Relaxed structures: LaBr2Cl

The amount of Ca in LaBr2Cl was varied, by putting it in place of one La atom (next to 7 Br and 2 Cl) in cells of 32 and 16 atoms. In each cell the atoms and the lattice relaxed.

LaBr2Cl (Pm), relaxed in r2SCAN:
{"group": "Pm", "cell": {"a": 7.76, "b": 4.465, "c": 7.93, "beta": 118.79}, "sites": [["Br", "1a", 0.3041, 0, 0.9174], ["Br", "1b", 0.3764, 0.5, 0.2926], ["Br", "1b", 0.7191, 0.5, 0.0842], ["Br", "1b", 0.9084, 0.5, 0.6197], ["Cl", "1a", 0.0919, 0, 0.4118], ["Cl", "1a", 0.5914, 0, 0.6777], ["La", "1a", 0.6726, 0, 0.3333], ["La", "1b", 0.336, 0.5, 0.6633]]}

Ca substituting for La (next to 7 Br and 2 Cl) in LaBr2Cl (Pm), 25% Ca, spin-polarized, relaxed in r2SCAN:
16
Lattice="3.8851 7.0726 0 0 0 8.6972 7.8495 -0.0435 4.3486" pbc="T T T"
Br 1.842 2.088 1.145
Ca 3.986 2.554 3.261
Cl 6.978 2.861 3.261
Br 6.653 6.363 3.261
Br 5.167 0.601 5.313
Br 1.842 2.088 5.378
Br 4.719 4.401 5.437
La 7.881 4.561 5.448
La 3.912 2.344 7.61
Cl 6.907 2.781 7.61
Cl 9.766 4.846 7.61
Br 6.635 6.433 7.61
Br 4.719 4.401 9.783
La 7.881 4.561 9.772
Br 5.167 0.601 9.907
Cl 9.823 4.75 11.959

Ca substituting for La (next to 7 Br and 2 Cl) in LaBr2Cl (Pm), 25% Ca, spin-polarized, relaxed in PBEsol:
16
Lattice="3.8107 6.9004 0 0 0 8.5996 7.7088 -0.0478 4.2998" pbc="T T T"
Br 1.805 2.032 1.135
Ca 3.928 2.419 3.225
Cl 6.856 2.763 3.225
Br 6.509 6.218 3.225
Br 5.098 0.564 5.302
Br 1.805 2.032 5.314
Br 4.623 4.306 5.358
La 7.731 4.473 5.381
La 3.846 2.297 7.525
Cl 6.78 2.719 7.525
Cl 9.587 4.726 7.525
Br 6.471 6.289 7.525
Br 5.098 0.564 9.748
Br 4.623 4.306 9.691
La 7.731 4.473 9.669
Cl 9.663 4.642 11.824
